Relaxed structures: Fe

The outermost plane of Fe on both faces of a (0001) film of Fe was replaced by Ni, Ag or In. The film has 4 atoms in its cell. They relaxed, at the in-plane lattice that an earlier step gave it.

A (0001) film of Fe, about 8 Å thick, spin-polarized, relaxed in PBEsol (our DFT code):
4
Lattice="2.4247 0 0 -1.2123 2.0998 0 0 0 18.7964" pbc="T T F"
Fe 0 1.4 6.529
Fe 1.212 0.7 8.433
Fe 0 1.4 10.363
Fe 1.212 0.7 12.267

A (0001) film of Fe, about 8 Å thick, spin-polarized, relaxed in r2SCAN (VASP) (doubtful):
4
Lattice="2.4247 0 0 -1.2123 2.0998 0 0 0 18.7964" pbc="T T F"
Fe 0 1.4 6.099
Fe 1.212 0.7 8.287
Fe 0 1.4 10.509
Fe 1.212 0.7 12.698

A (0001) film of Fe, about 8 Å thick, spin-polarized, relaxed in AM05 (SIESTA):
4
Lattice="2.4247 0 0 -1.2123 2.0998 0 0 0 18.7964" pbc="T T F"
Fe 0 1.4 6.544
Fe 1.212 0.7 8.434
Fe 0 1.4 10.362
Fe 1.212 0.7 12.253

A (0001) film of Fe, about 8 Å thick, with Ni for the outermost Fe, spin-polarized, relaxed in PBEsol (our DFT code) (doubtful):
4
Lattice="2.4247 0 0 -1.2123 2.0998 0 0 0 18.7362" pbc="T T F"
Ni 0 1.4 6.294
Fe 1.212 0.7 8.281
Fe 0 1.4 10.456
Ni 1.212 0.7 12.442

A (0001) film of Fe, about 8 Å thick, with Ni for the outermost Fe, spin-polarized, relaxed in r2SCAN (VASP):
4
Lattice="2.4247 0 0 -1.2123 2.0998 0 0 0 18.7362" pbc="T T F"
Ni 0 1.4 6.228
Fe 1.212 0.7 8.265
Fe 0 1.4 10.471
Ni 1.212 0.7 12.509

A (0001) film of Fe, about 8 Å thick, with Ni for the outermost Fe, spin-polarized, relaxed in AM05 (SIESTA):
4
Lattice="2.4247 0 0 -1.2123 2.0998 0 0 0 18.7362" pbc="T T F"
Ni 0 1.4 6.32
Fe 1.212 0.7 8.289
Fe 0 1.4 10.447
Ni 1.212 0.7 12.416

A (0001) film of Fe, about 8 Å thick, with Ag for the outermost Fe, spin-polarized, relaxed in PBEsol (our DFT code) (doubtful):
4
Lattice="2.4247 0 0 -1.2123 2.0998 0 0 0 18.7362" pbc="T T F"
Ag 0 1.4 6.021
Fe 1.212 0.7 8.46
Fe 0 1.4 10.276
Ag 1.212 0.7 12.715

A (0001) film of Fe, about 8 Å thick, with Ag for the outermost Fe, spin-polarized, relaxed in r2SCAN (VASP) (doubtful):
4
Lattice="2.4247 0 0 -1.2123 2.0998 0 0 0 18.7362" pbc="T T F"
Ag 0 1.4 5.75
Fe 1.212 0.7 8.278
Fe 0 1.4 10.458
Ag 1.212 0.7 12.986

A (0001) film of Fe, about 8 Å thick, with Ag for the outermost Fe, spin-polarized, relaxed in AM05 (SIESTA):
4
Lattice="2.4247 0 0 -1.2123 2.0998 0 0 0 18.7362" pbc="T T F"
Ag 0 1.4 6.04
Fe 1.212 0.7 8.464
Fe 0 1.4 10.273
Ag 1.212 0.7 12.696

A (0001) film of Fe, about 8 Å thick, with In for the outermost Fe, spin-polarized, relaxed in PBEsol (our DFT code) (doubtful):
4
Lattice="2.4247 0 0 -1.2123 2.0998 0 0 0 18.7362" pbc="T T F"
In 0 1.4 5.999
Fe 1.212 0.7 8.438
Fe 0 1.4 10.298
In 1.212 0.7 12.737

A (0001) film of Fe, about 8 Å thick, with In for the outermost Fe, spin-polarized, relaxed in r2SCAN (VASP) (doubtful):
4
Lattice="2.4247 0 0 -1.2123 2.0998 0 0 0 18.7362" pbc="T T F"
In 0 1.4 5.746
Fe 1.212 0.7 8.28
Fe 0 1.4 10.456
In 1.212 0.7 12.991

A (0001) film of Fe, about 8 Å thick, with In for the outermost Fe, spin-polarized, relaxed in AM05 (SIESTA):
4
Lattice="2.4247 0 0 -1.2123 2.0998 0 0 0 18.7362" pbc="T T F"
In 0 1.4 6.006
Fe 1.212 0.7 8.44
Fe 0 1.4 10.297
In 1.212 0.7 12.731
